Hexagonal YCrGe3 from first principles

YCrGe3 was derived from LaCrGe3 (P63/mmc) by replacing La by Y.

Structure relaxed by PBEsol in the program VASP. Also run on that structure: r2SCAN (GPAW). Relaxed separately: the machine-learned potential PET-OMat-S.

Computing times, on virtual CPUs of a shared Intel Xeon server
Method | k-points | One run
PBEsol (VASP) | 6×6×6 | not given
r2SCAN (GPAW) | 6×6×6 | 4.1 min on 8 CPUs
PET-OMat-S | n/a | under 1 s on 1 CPU
One run is the wall time to compute the 10-atom cell from scratch, at fixed geometry with those k-points, plus any analysis of its bands, orbitals and charges, which differs between methods.

The density of states is a broadened average over interpolated bands, and can be 20% or more from the value at the Fermi level itself. The spins were started parallel, and another order may lie lower.

Property | Method and value
Formation energy (eV/atom) | PBEsol gives −0.412, PET-OMat-S gives −0.341
Spin moment per atom (μB) | PBEsol gives 0.26, r2SCAN gives 0.34
Volume per atom (Å³) | PBEsol gives 17.43, PET-OMat-S gives 18.25
Bulk modulus (GPa) | PET-OMat-S gives 109
Density of states at E_F (states/eV per atom) | PBEsol gives 0.35, r2SCAN gives 0.35
Highest phonon at Γ (cm⁻¹) | PET-OMat-S gives 323

It has no band gap in PBEsol, and the states at the Fermi level are mainly Cr d.

At 0 K, local-orbital PBEsol in the program SIESTA finds no imaginary vibration at the zone centre.

{"space_group": "P63/mmc (No. 194)", "abc_angstrom": [6.005, 6.005, 5.58], "angles": [90, 90, 120], "sites": [["Cr", "2a", 0, 0, 0], ["Ge", "6h", 0.1925, 0.385, 0.25], ["Y", "2d", 0.6667, 0.3333, 0.25]]}